Relaxed structures: LiAuP2

In LiAuP2, every Au atom was replaced by Cu or Ag. Each began in the structure of LiAuP2, and the atoms and the lattice relaxed within its symmetry.

LiAuP2 (C2/m), relaxed in HSE06 (VASP):
{"group": "C2/m", "cell": {"a": 9.234, "b": 3.248, "c": 5.737, "beta": 116.38}, "sites": [["Au", "2c", 0, 0, 0.5], ["Li", "2a", 0, 0, 0], ["P", "4i", 0.2479, 0.5, 0.1298]]}

LiAuP2 (C2/m), relaxed in PBEsol (VASP):
{"group": "C2/m", "cell": {"a": 9.095, "b": 3.218, "c": 5.518, "beta": 114.51}, "sites": [["Au", "2c", 0, 0, 0.5], ["Li", "2a", 0, 0, 0], ["P", "4i", 0.2468, 0.5, 0.137]]}

LiAuP2 (C2/m), relaxed in r2SCAN-L (VASP):
{"group": "C2/m", "cell": {"a": 9.15, "b": 3.261, "c": 5.628, "beta": 114.94}, "sites": [["Au", "2c", 0, 0, 0.5], ["Li", "2a", 0, 0, 0], ["P", "4i", 0.2462, 0.5, 0.1324]]}

LiCuP2 (C2/m), relaxed in PBEsol (VASP) (doubtful: two programs disagree under PBEsol):
{"group": "C2/m", "cell": {"a": 8.766, "b": 3.206, "c": 5.335, "beta": 114.56}, "sites": [["Cu", "2c", 0, 0, 0.5], ["Li", "2a", 0, 0, 0], ["P", "4i", 0.2477, 0, 0.8535]]}

LiCuP2 (C2/m), relaxed in r2SCAN (VASP) (doubtful: two programs disagree under PBEsol):
{"group": "C2/m", "cell": {"a": 8.897, "b": 3.24, "c": 5.506, "beta": 116.25}, "sites": [["Cu", "2c", 0, 0, 0.5], ["Li", "2a", 0, 0, 0], ["P", "4i", 0.2462, 0, 0.8592]]}

LiCuP2 (C2/m), relaxed in r2SCAN-L (VASP):
{"group": "C2/m", "cell": {"a": 8.823, "b": 3.243, "c": 5.485, "beta": 115.66}, "sites": [["Cu", "2c", 0, 0, 0.5], ["Li", "2a", 0, 0, 0], ["P", "4i", 0.2473, 0, 0.8586]]}

LiAgP2 (C2/m), relaxed in PBEsol (VASP):
{"group": "C2/m", "cell": {"a": 8.809, "b": 3.206, "c": 5.539, "beta": 111.3}, "sites": [["Ag", "2c", 0, 0, 0.5], ["Li", "2a", 0, 0, 0], ["P", "4i", 0.2465, 0.5, 0.1367]]}

LiAgP2 (C2/m), relaxed in r2SCAN (VASP):
{"group": "C2/m", "cell": {"a": 8.916, "b": 3.237, "c": 5.701, "beta": 112.43}, "sites": [["Ag", "2c", 0, 0, 0.5], ["Li", "2a", 0, 0, 0], ["P", "4i", 0.2477, 0.5, 0.1311]]}

LiAgP2 (C2/m), relaxed in r2SCAN-L (VASP):
{"group": "C2/m", "cell": {"a": 8.839, "b": 3.24, "c": 5.707, "beta": 111.65}, "sites": [["Ag", "2c", 0, 0, 0.5], ["Li", "2a", 0, 0, 0], ["P", "4i", 0.2464, 0.5, 0.131]]}

LiCuP2 (C2/m), held on the lattice of LiAuP2, relaxed in HSE06 (VASP):
{"group": "C2/m", "cell": {"a": 9.231, "b": 3.248, "c": 5.733, "beta": 116.34}, "sites": [["Cu", "2c", 0, 0, 0.5], ["Li", "2a", 0, 0, 0], ["P", "4i", 0.2434, 0, 0.8632]]}

LiCuP2 (C2/m), held on the lattice of LiAuP2, relaxed in PBEsol (VASP):
{"group": "C2/m", "cell": {"a": 9.096, "b": 3.218, "c": 5.518, "beta": 114.51}, "sites": [["Cu", "2c", 0, 0, 0.5], ["Li", "2a", 0, 0, 0], ["P", "4i", 0.2432, 0, 0.8546]]}

LiCuP2 (C2/m), held on the lattice of LiAuP2, relaxed in r2SCAN (VASP):
{"group": "C2/m", "cell": {"a": 9.214, "b": 3.255, "c": 5.647, "beta": 115.7}, "sites": [["Cu", "2c", 0, 0, 0.5], ["Li", "2a", 0, 0, 0], ["P", "4i", 0.2421, 0, 0.8591]]}

LiCuP2 (C2/m), held on the lattice of LiAuP2, relaxed in r2SCAN-L (VASP):
{"group": "C2/m", "cell": {"a": 9.151, "b": 3.261, "c": 5.628, "beta": 114.94}, "sites": [["Cu", "2c", 0, 0, 0.5], ["Li", "2a", 0, 0, 0], ["P", "4i", 0.243, 0, 0.8584]]}
